Relaxed structures: TaW2MoN4

Films of TaW2MoN4 with (11-20) faces were cut to different thicknesses. Each has the bulk's composition, and bare surfaces. The in-plane lattice was held at the bulk's, and all atoms relaxed.

TaW2MoN4 (P-6m2), relaxed in r2SCAN:
{"group": "P-6m2", "cell": {"a": 2.86, "c": 11.539}, "sites": [["Mo", "1b", 0, 0, 0.5], ["N", "2h", "1/3", "2/3", 0.1242], ["N", "2i", "2/3", "1/3", 0.3797], ["Ta", "1a", 0, 0, 0], ["W", "2g", 0, 0, 0.2513]]}

TaW2MoN4 (P-6m2), relaxed in PBEsol:
{"group": "P-6m2", "cell": {"a": 2.851, "c": 11.457}, "sites": [["Mo", "1b", 0, 0, 0.5], ["N", "2h", "1/3", "2/3", 0.1248], ["N", "2i", "2/3", "1/3", 0.3791], ["Ta", "1a", 0, 0, 0], ["W", "2g", 0, 0, 0.2517]]}

The (11-20) surface of TaW2MoN4 (P-6m2), 4.3 Å film, relaxed in r2SCAN:
24
Lattice="11.539 0 0 0 4.9543 0 0 0 15.8506" pbc="T T F"
Ta 0 2.289 6.512
N 1.518 0.932 6.594
N 10.021 0.932 6.594
N 4.267 4.073 6.559
N 7.272 4.073 6.559
W 2.912 2.562 6.672
Mo 5.769 2.584 6.75
W 8.627 2.562 6.672
Ta 0 0.053 7.925
N 4.201 1.542 7.925
N 7.338 1.542 7.925
N 1.308 3.308 7.925
N 10.231 3.308 7.925
W 2.887 4.868 7.925
Mo 5.769 4.902 7.925
W 8.652 4.868 7.925
Mo 5.769 2.584 9.101
W 2.912 2.562 9.179
W 8.627 2.562 9.179
N 1.518 0.932 9.257
N 10.021 0.932 9.257
Ta 0 2.289 9.339
N 4.267 4.073 9.292
N 7.272 4.073 9.292

The (11-20) surface of TaW2MoN4 (P-6m2), 4.3 Å film, relaxed in PBEsol:
24
Lattice="11.457 0 0 0 4.9374 0 0 0 15.8506" pbc="T T F"
Ta 0 2.297 6.521
N 1.505 0.931 6.596
N 9.952 0.931 6.596
N 4.249 4.058 6.572
N 7.208 4.058 6.572
W 2.903 2.511 6.676
W 8.554 2.511 6.676
Mo 5.728 2.603 6.728
Ta 0 0.045 7.925
N 4.231 1.541 7.925
N 7.226 1.541 7.925
N 1.333 3.303 7.925
N 10.124 3.303 7.925
W 2.874 4.884 7.925
Mo 5.728 4.886 7.925
W 8.583 4.884 7.925
Mo 5.728 2.603 9.123
W 2.903 2.511 9.174
W 8.554 2.511 9.174
N 1.505 0.931 9.255
N 9.952 0.931 9.255
Ta 0 2.297 9.329
N 4.249 4.058 9.279
N 7.208 4.058 9.279

The (11-20) surface of TaW2MoN4 (P-6m2), 5.7 Å film, relaxed in r2SCAN:
32
Lattice="11.539 0 0 0 4.9543 0 0 0 17.2759" pbc="T T F"
Ta 0 2.338 6.519
N 1.525 0.954 6.602
N 10.014 0.954 6.602
Mo 5.769 2.558 6.62
N 4.282 4.071 6.616
N 7.257 4.071 6.616
W 2.967 2.465 6.852
W 8.572 2.465 6.852
N 1.309 3.416 7.747
N 10.23 3.416 7.747
N 4.47 1.533 7.822
N 7.069 1.533 7.822
W 2.893 4.945 7.811
W 8.646 4.945 7.811
Ta 0 0.097 7.894
Mo 5.769 4.829 7.893
Mo 5.769 2.352 9.383
Ta 0 2.575 9.382
N 1.309 0.939 9.529
N 10.23 0.939 9.529
W 2.893 2.468 9.465
W 8.646 2.468 9.465
N 4.47 4.01 9.454
N 7.069 4.01 9.454
W 2.967 4.942 10.424
W 8.572 4.942 10.424
Mo 5.769 0.08 10.656
N 4.282 1.593 10.66
N 7.257 1.593 10.66
N 1.525 3.431 10.674
N 10.014 3.431 10.674
Ta 0 4.815 10.757

The (11-20) surface of TaW2MoN4 (P-6m2), 5.7 Å film, relaxed in PBEsol:
32
Lattice="11.457 0 0 0 4.9374 0 0 0 17.2759" pbc="T T F"
Ta 0 2.361 6.524
N 1.509 0.947 6.611
N 9.948 0.947 6.611
N 4.256 4.048 6.622
N 7.201 4.048 6.622
Mo 5.728 2.561 6.653
W 2.93 2.46 6.824
W 8.527 2.46 6.824
N 4.408 1.529 7.838
N 7.049 1.529 7.838
N 1.324 3.389 7.787
N 10.133 3.389 7.787
W 2.873 4.926 7.836
W 8.584 4.926 7.836
Ta 0 0.087 7.887
Mo 5.728 4.828 7.896
Mo 5.728 2.36 9.379
W 2.873 2.457 9.44
W 8.584 2.457 9.44
Ta 0 2.556 9.388
N 4.408 3.998 9.438
N 7.049 3.998 9.438
N 1.324 0.92 9.489
N 10.133 0.92 9.489
W 2.93 4.929 10.452
W 8.527 4.929 10.452
Mo 5.728 0.092 10.623
N 4.256 1.58 10.654
N 7.201 1.58 10.654
N 1.509 3.415 10.665
N 9.948 3.415 10.665
Ta 0 4.83 10.752

The (11-20) surface of TaW2MoN4 (P-6m2), 7.1 Å film, relaxed in r2SCAN:
40
Lattice="11.539 0 0 0 4.9543 0 0 0 18.7012" pbc="T T F"
N 1.49 0.943 6.547
N 10.049 0.943 6.547
Ta 0 2.371 6.478
Mo 5.769 2.616 6.627
N 4.242 4.059 6.613
N 7.297 4.059 6.613
W 2.954 2.387 6.72
W 8.585 2.387 6.72
Ta 0 0.057 7.848
W 2.899 0.054 7.847
W 8.64 0.054 7.847
N 1.396 3.378 7.787
N 10.143 3.378 7.787
N 4.437 1.605 7.92
N 7.102 1.605 7.92
Mo 5.769 4.889 7.886
N 1.375 0.859 9.351
N 10.164 0.859 9.351
W 2.967 2.374 9.351
Mo 5.769 2.424 9.351
W 8.572 2.374 9.351
Ta 0 2.528 9.351
N 4.368 4.094 9.351
N 7.171 4.094 9.351
N 4.437 1.605 10.781
N 7.102 1.605 10.781
Mo 5.769 4.889 10.815
Ta 0 0.057 10.853
W 2.899 0.054 10.854
W 8.64 0.054 10.854
N 1.396 3.378 10.915
N 10.143 3.378 10.915
W 2.954 2.387 11.981
W 8.585 2.387 11.981
Mo 5.769 2.616 12.074
N 4.242 4.059 12.088
N 7.297 4.059 12.088
N 1.49 0.943 12.155
N 10.049 0.943 12.155
Ta 0 2.371 12.223

The (11-20) surface of TaW2MoN4 (P-6m2), 7.1 Å film, relaxed in PBEsol:
40
Lattice="11.457 0 0 0 4.9374 0 0 0 18.7012" pbc="T T F"
Ta 0 2.363 6.491
N 1.496 0.939 6.583
N 9.961 0.939 6.583
Mo 5.728 2.592 6.641
N 4.266 4.046 6.613
N 7.191 4.046 6.613
W 2.913 2.442 6.725
W 8.544 2.442 6.725
N 1.383 3.344 7.843
N 10.074 3.344 7.843
W 2.879 0.001 7.871
W 8.578 0.001 7.871
Ta 0 0.055 7.855
N 4.371 1.594 7.922
N 7.086 1.594 7.922
Mo 5.728 4.884 7.892
N 1.393 0.838 9.351
N 10.064 0.838 9.351
W 2.911 2.431 9.351
Mo 5.728 2.411 9.351
W 8.546 2.431 9.351
Ta 0 2.498 9.351
N 4.338 4.087 9.351
N 7.119 4.087 9.351
W 2.879 0.001 10.83
W 8.578 0.001 10.83
Ta 0 0.055 10.846
N 4.371 1.594 10.779
N 7.086 1.594 10.779
Mo 5.728 4.884 10.81
N 1.383 3.344 10.858
N 10.074 3.344 10.858
W 2.913 2.442 11.976
W 8.544 2.442 11.976
N 1.496 0.939 12.118
N 9.961 0.939 12.118
Mo 5.728 2.592 12.06
N 4.266 4.046 12.089
N 7.191 4.046 12.089
Ta 0 2.363 12.21
